Relaxed structures: SrZn2GaGe

In SrZn2GaGe, every Zn atom was replaced by Al or Ag. Each began in the structure of SrZn2GaGe, and the atoms and the lattice relaxed within its symmetry.

SrZn2GaGe (Imm2), relaxed in PBEsol:
{"group": "Imm2", "cell": {"a": 4.183, "b": 4.297, "c": 10.914}, "sites": [["Ga", "2b", 0, 0.5, 0.744], ["Ge", "2a", 0, 0, 0.3888], ["Sr", "2a", 0, 0, 0.9996], ["Zn", "2a", 0, 0, 0.6183], ["Zn", "2b", 0, 0.5, 0.2504]]}

SrAl2GaGe (Imm2), relaxed in PBEsol:
{"group": "Imm2", "cell": {"a": 4.356, "b": 4.699, "c": 10.489}, "sites": [["Al", "2a", 0, 0, 0.3764], ["Al", "2b", 0, 0.5, 0.254], ["Ga", "2b", 0, 0.5, 0.7447], ["Ge", "2a", 0, 0, 0.6184], ["Sr", "2a", 0, 0, 0.0054]]}

SrAg2GaGe (Imm2), relaxed in PBEsol:
{"group": "Imm2", "cell": {"a": 4.234, "b": 4.439, "c": 11.247}, "sites": [["Ag", "2a", 0, 0, 0.6105], ["Ag", "2b", 0, 0.5, 0.265], ["Ga", "2b", 0, 0.5, 0.7453], ["Ge", "2a", 0, 0, 0.3831], ["Sr", "2a", 0, 0, 0.9972]]}

SrAg2GaGe (Imm2), held on the lattice of SrZn2GaGe, relaxed in r2SCAN:
{"group": "Imm2", "cell": {"a": 4.217, "b": 4.337, "c": 10.993}, "sites": [["Ag", "2a", 0, 0, 0.6105], ["Ag", "2b", 0, 0.5, 0.2629], ["Ga", "2b", 0, 0.5, 0.7467], ["Ge", "2a", 0, 0, 0.3831], ["Sr", "2a", 0, 0, 0.9979]]}

SrAg2GaGe (Imm2), held on the lattice of SrZn2GaGe, relaxed in PBEsol:
{"group": "Imm2", "cell": {"a": 4.183, "b": 4.296, "c": 10.914}, "sites": [["Ag", "2a", 0, 0, 0.6103], ["Ag", "2b", 0, 0.5, 0.2629], ["Ga", "2b", 0, 0.5, 0.7462], ["Ge", "2a", 0, 0, 0.384], ["Sr", "2a", 0, 0, 0.9977]]}
